Ti2TaNbMo4 (P2/m)

Ti2TaNbMo4 was modelled from TiNbMo2 (C2/m; itself made from Nb by substitution) by making a 1 + 1 superlattice of Nb and Ta (100) planes ({10-10} on the underlying hexagonal axes).

Method
We optimised the atoms and lattice with plane-wave PBE in VASP, keeping the symmetry. For comparison we relaxed it with the machine-learned potential MACE-MPA-0.

Computing times, on virtual CPUs of a shared Intel Xeon (Granite Rapids) server
Method | k-points | One run
PBE (VASP) | 15×8×5 | not given
r2SCAN+SOC (our DFT code) | 15×8×5 | 5.8 min on 8 CPUs
MACE-MPA-0 | n/a | under 1 s on 1 CPU
One run is the wall time to compute the 8-atom cell from scratch, at fixed geometry with those k-points, plus any analysis of its bands, orbitals and charges, which differs between methods.

The density of states is a broadened average over interpolated bands, and can be 20% or more from the value at the Fermi level itself. The k-mesh alone can make changes of about 3% in the density of states, so its trend here is hardly resolved.

Structure
The crystal is monoclinic (P2/m). Its primitive cell in POSCAR format:
Ti2TaNbMo4
1.0
-2.8287 0 0.0008
0.8029 0 -5.2651
0 -8.8224 0
Ti Ta Nb Mo
2 1 1 4
Direct
0.5 0 0
0 0.5 0.5
0.5 0 0.5
0 0.5 0
0.7527 0.7499 0.75
0.2473 0.2501 0.25
0.7527 0.7499 0.25
0.2473 0.2501 0.75

Stability
At 0 K, MACE-MPA-0 finds no imaginary vibration in a supercell of 64 atoms.

Properties
Formation energy (eV/atom): PBE gives −0.074, MACE-MPA-0 gives −0.083
Volume per atom (Å³): PBE gives 16.42, MACE-MPA-0 gives 16.43
Bulk modulus (GPa): MACE-MPA-0 gives 213
Density of states within 0.4 eV of E_F (states/eV per atom): PBE gives 1.05

It has no band gap in PBE, and the states at the Fermi level are mainly Mo d and Ti d.